Relaxed structures: Ni9Al3C

The amount of Pb in Ni9Al3C was varied, by putting it in place of one Al atom (site 1 of 2) in cells of 52 and 26 atoms. In each cell the atoms and the lattice relaxed.

Ni9Al3C (P4/mmm), relaxed in r2SCAN:
{"group": "P4/mmm", "cell": {"a": 3.671, "c": 10.388}, "sites": [["Al", "1c", 0.5, 0.5, 0], ["Al", "2h", 0.5, 0.5, 0.3144], ["C", "1b", 0, 0, 0.5], ["Ni", "1a", 0, 0, 0], ["Ni", "2e", 0, 0.5, 0.5], ["Ni", "2g", 0, 0, 0.3232], ["Ni", "4i", 0, 0.5, 0.1596]]}

Ni9Al3C (P4/mmm), relaxed in PBEsol:
{"group": "P4/mmm", "cell": {"a": 3.661, "c": 10.391}, "sites": [["Al", "1c", 0.5, 0.5, 0], ["Al", "2h", 0.5, 0.5, 0.3154], ["C", "1b", 0, 0, 0.5], ["Ni", "1a", 0, 0, 0], ["Ni", "2e", 0, 0.5, 0.5], ["Ni", "2g", 0, 0, 0.3233], ["Ni", "4i", 0, 0.5, 0.16]]}

Ni9Al3C (P4/mmm), relaxed in r2SCAN+rVV10+SOC:
{"group": "P4/mmm", "cell": {"a": 3.663, "c": 10.356}, "sites": [["Al", "1c", 0.5, 0.5, 0], ["Al", "2h", 0.5, 0.5, 0.3149], ["C", "1b", 0, 0, 0.5], ["Ni", "1a", 0, 0, 0], ["Ni", "2e", 0, 0.5, 0.5], ["Ni", "2g", 0, 0, 0.3229], ["Ni", "4i", 0, 0.5, 0.1596]]}

Ni9Al3C (P4/mmm), relaxed in HISS:
{"group": "P4/mmm", "cell": {"a": 3.651, "c": 10.344}, "sites": [["Al", "1c", 0.5, 0.5, 0], ["Al", "2h", 0.5, 0.5, 0.3117], ["C", "1b", 0, 0, 0.5], ["Ni", "1a", 0, 0, 0], ["Ni", "2e", 0, 0.5, 0.5], ["Ni", "2g", 0, 0, 0.3264], ["Ni", "4i", 0, 0.5, 0.1599]]}

Ni9Al3C (P4/mmm), relaxed in HSE06:
{"group": "P4/mmm", "cell": {"a": 3.668, "c": 10.39}, "sites": [["Al", "1c", 0.5, 0.5, 0], ["Al", "2h", 0.5, 0.5, 0.3126], ["C", "1b", 0, 0, 0.5], ["Ni", "1a", 0, 0, 0], ["Ni", "2e", 0, 0.5, 0.5], ["Ni", "2g", 0, 0, 0.3255], ["Ni", "4i", 0, 0.5, 0.1599]]}

Pb substituting for Al (site 1 of 2) in Ni9Al3C (P4/mmm), 8.33% Pb, relaxed in r2SCAN:
{"group": "I4/mmm", "cell": {"a": 7.359, "c": 21.039}, "sites": [["Al", "2a", 0, 0, 0], ["Al", "4c", 0, 0.5, 0], ["Al", "4e", 0, 0, 0.1583], ["Al", "4e", 0, 0, 0.3419], ["Al", "8g", 0, 0.5, 0.16], ["C", "8f", 0.25, 0.25, 0.25], ["Ni", "8h", 0.2424, 0.2424, 0], ["Ni", "16m", 0.2485, 0.2485, 0.1627], ["Ni", "16n", 0, 0.2492, 0.0814], ["Ni", "16n", 0, 0.2492, 0.2513], ["Ni", "16n", 0, 0.2598, 0.4166], ["Pb", "2b", 0, 0, 0.5]]}

Pb substituting for Al (site 1 of 2) in Ni9Al3C (P4/mmm), 8.33% Pb, relaxed in PBEsol:
{"group": "I4/mmm", "cell": {"a": 7.34, "c": 21.023}, "sites": [["Al", "2a", 0, 0, 0], ["Al", "4c", 0, 0.5, 0], ["Al", "4e", 0, 0, 0.1586], ["Al", "4e", 0, 0, 0.3416], ["Al", "8g", 0, 0.5, 0.1604], ["C", "8f", 0.25, 0.25, 0.25], ["Ni", "8h", 0.2427, 0.2427, 0], ["Ni", "16m", 0.2488, 0.2488, 0.1627], ["Ni", "16n", 0, 0.2491, 0.2509], ["Ni", "16n", 0, 0.2492, 0.0814], ["Ni", "16n", 0, 0.2595, 0.4166], ["Pb", "2b", 0, 0, 0.5]]}

Pb substituting for Al (site 1 of 2) in Ni9Al3C (P4/mmm), 8.33% Pb, relaxed in r2SCAN+rVV10+SOC:
{"group": "I4/mmm", "cell": {"a": 7.34, "c": 20.972}, "sites": [["Al", "2a", 0, 0, 0], ["Al", "4c", 0, 0.5, 0], ["Al", "4e", 0, 0, 0.1584], ["Al", "4e", 0, 0, 0.3417], ["Al", "8g", 0, 0.5, 0.1601], ["C", "8f", 0.25, 0.25, 0.25], ["Ni", "8h", 0.2428, 0.2428, 0], ["Ni", "16m", 0.2486, 0.2486, 0.1625], ["Ni", "16n", 0, 0.2492, 0.0813], ["Ni", "16n", 0, 0.2492, 0.2511], ["Ni", "16n", 0, 0.2594, 0.4167], ["Pb", "2b", 0, 0, 0.5]]}

Pb substituting for Al (site 1 of 2) in Ni9Al3C (P4/mmm), 8.33% Pb, relaxed in HSE06:
{"group": "I4/mmm", "cell": {"a": 7.353, "c": 21.024}, "sites": [["Al", "2a", 0, 0, 0], ["Al", "4c", 0, 0.5, 0], ["Al", "4e", 0, 0, 0.1576], ["Al", "4e", 0, 0, 0.3428], ["Al", "8g", 0, 0.5, 0.1591], ["C", "8f", 0.25, 0.25, 0.25], ["Ni", "8h", 0.2425, 0.2425, 0], ["Ni", "16m", 0.2474, 0.2474, 0.1638], ["Ni", "16n", 0, 0.2488, 0.0816], ["Ni", "16n", 0, 0.2492, 0.2529], ["Ni", "16n", 0, 0.2595, 0.4166], ["Pb", "2b", 0, 0, 0.5]]}

Pb substituting for Al (site 1 of 2) in Ni9Al3C (P4/mmm), 16.7% Pb, relaxed in r2SCAN:
{"group": "I4/mmm", "cell": {"a": 5.221, "c": 21.245}, "sites": [["Al", "2b", 0, 0, 0.5], ["Al", "4e", 0, 0, 0.1591], ["Al", "4e", 0, 0, 0.338], ["C", "4d", 0, 0.5, 0.25], ["Ni", "4c", 0, 0.5, 0], ["Ni", "8f", 0.25, 0.25, 0.25], ["Ni", "8g", 0, 0.5, 0.1636], ["Ni", "16m", 0.2416, 0.2416, 0.4154], ["Pb", "2a", 0, 0, 0]]}

Pb substituting for Al (site 1 of 2) in Ni9Al3C (P4/mmm), 16.7% Pb, relaxed in PBEsol:
{"group": "I4/mmm", "cell": {"a": 5.207, "c": 21.221}, "sites": [["Al", "2b", 0, 0, 0.5], ["Al", "4e", 0, 0, 0.1594], ["Al", "4e", 0, 0, 0.3377], ["C", "4d", 0, 0.5, 0.25], ["Ni", "4c", 0, 0.5, 0], ["Ni", "8f", 0.25, 0.25, 0.25], ["Ni", "8g", 0, 0.5, 0.1635], ["Ni", "16m", 0.2419, 0.2419, 0.4155], ["Pb", "2a", 0, 0, 0]]}

Pb substituting for Al (site 1 of 2) in Ni9Al3C (P4/mmm), 16.7% Pb, relaxed in r2SCAN+rVV10+SOC:
{"group": "I4/mmm", "cell": {"a": 5.207, "c": 21.175}, "sites": [["Al", "2b", 0, 0, 0.5], ["Al", "4e", 0, 0, 0.1593], ["Al", "4e", 0, 0, 0.338], ["C", "4d", 0, 0.5, 0.25], ["Ni", "4c", 0, 0.5, 0], ["Ni", "8f", 0.25, 0.25, 0.25], ["Ni", "8g", 0, 0.5, 0.1634], ["Ni", "16m", 0.2419, 0.2419, 0.4156], ["Pb", "2a", 0, 0, 0]]}

Pb substituting for Al (site 1 of 2) in Ni9Al3C (P4/mmm), 16.7% Pb, relaxed in HISS:
{"group": "I4/mmm", "cell": {"a": 5.198, "c": 21.065}, "sites": [["Al", "2b", 0, 0, 0.5], ["Al", "4e", 0, 0, 0.1582], ["Al", "4e", 0, 0, 0.3393], ["C", "4d", 0, 0.5, 0.25], ["Ni", "4c", 0, 0.5, 0], ["Ni", "8f", 0.25, 0.25, 0.25], ["Ni", "8g", 0, 0.5, 0.1649], ["Ni", "16m", 0.2426, 0.2426, 0.4156], ["Pb", "2a", 0, 0, 0]]}

Pb substituting for Al (site 1 of 2) in Ni9Al3C (P4/mmm), 16.7% Pb, relaxed in HSE06:
{"group": "I4/mmm", "cell": {"a": 5.22, "c": 21.199}, "sites": [["Al", "2b", 0, 0, 0.5], ["Al", "4e", 0, 0, 0.1585], ["Al", "4e", 0, 0, 0.3388], ["C", "4d", 0, 0.5, 0.25], ["Ni", "4c", 0, 0.5, 0], ["Ni", "8f", 0.25, 0.25, 0.25], ["Ni", "8g", 0, 0.5, 0.1646], ["Ni", "16m", 0.2422, 0.2422, 0.4154], ["Pb", "2a", 0, 0, 0]]}
